Relaxed structures: WVS2Te2

In WVS2Te2, one V atom in 4 was replaced by Cr, Nb or In. All runs used one cell of 24 atoms, in which the atoms and the lattice relaxed.

Cr substituting for V in WVS2Te2 (P-6m2), 1 in 4, spin-polarized, relaxed in PBE+D3(BJ) (VASP):
{"group": "P-6m2", "cell": {"a": 6.543, "c": 13.034}, "sites": [["Cr", "1b", 0, 0, 0.5], ["S", "2g", 0, 0, 0.1179], ["S", "6n", 0.0001, 0.5, 0.1179], ["Te", "2i", "2/3", "1/3", 0.3564], ["Te", "6n", 0.1653, 0.3306, 0.3587], ["V", "3k", 0.5002, 0.0005, 0.5], ["W", "1e", "2/3", "1/3", 0], ["W", "3j", 0.1666, 0.3333, 0]]}

Nb substituting for V in WVS2Te2 (P-6m2), 1 in 4, spin-polarized, relaxed in PBE+D3(BJ) (VASP):
{"group": "P-6m2", "cell": {"a": 6.555, "c": 13.14}, "sites": [["Nb", "1b", 0, 0, 0.5], ["S", "2g", 0, 0, 0.1167], ["S", "6n", 0.5002, 0.0004, 0.1168], ["Te", "2i", "2/3", "1/3", 0.3649], ["Te", "6n", 0.1705, 0.3411, 0.3517], ["V", "3k", 0.0204, 0.5102, 0.5], ["W", "1e", "2/3", "1/3", 0], ["W", "3j", 0.1667, 0.3335, 0]]}

In substituting for V in WVS2Te2 (P-6m2), 1 in 4, spin-polarized, relaxed in PBE+D3(BJ) (VASP):
24
Lattice="6.559 0.0301 0 -3.2534 5.6384 0 0 0 13.5347" pbc="T T T"
S 0.009 1.881 1.533
S 3.289 1.895 1.541
S -1.626 4.703 1.532
S 1.673 4.713 1.528
Te 0.006 3.971 4.412
Te 4.83 0.806 4.691
Te 1.642 0.937 4.884
Te 3.31 3.818 5.07
V 3.46 1.762 6.765
In -0.188 2.121 6.765
V -1.268 4.647 6.765
V 1.288 4.582 6.765
Te 3.31 3.818 8.46
Te 1.642 0.937 8.646
Te 4.83 0.806 8.839
Te 0.006 3.971 9.118
S 0.009 1.881 11.997
S 3.289 1.895 11.989
S -1.626 4.703 11.998
S 1.673 4.713 12.003
W 1.649 0.949 13.532
W 4.926 0.963 13.532
W 0.019 3.77 13.532
W 3.303 3.776 13.532
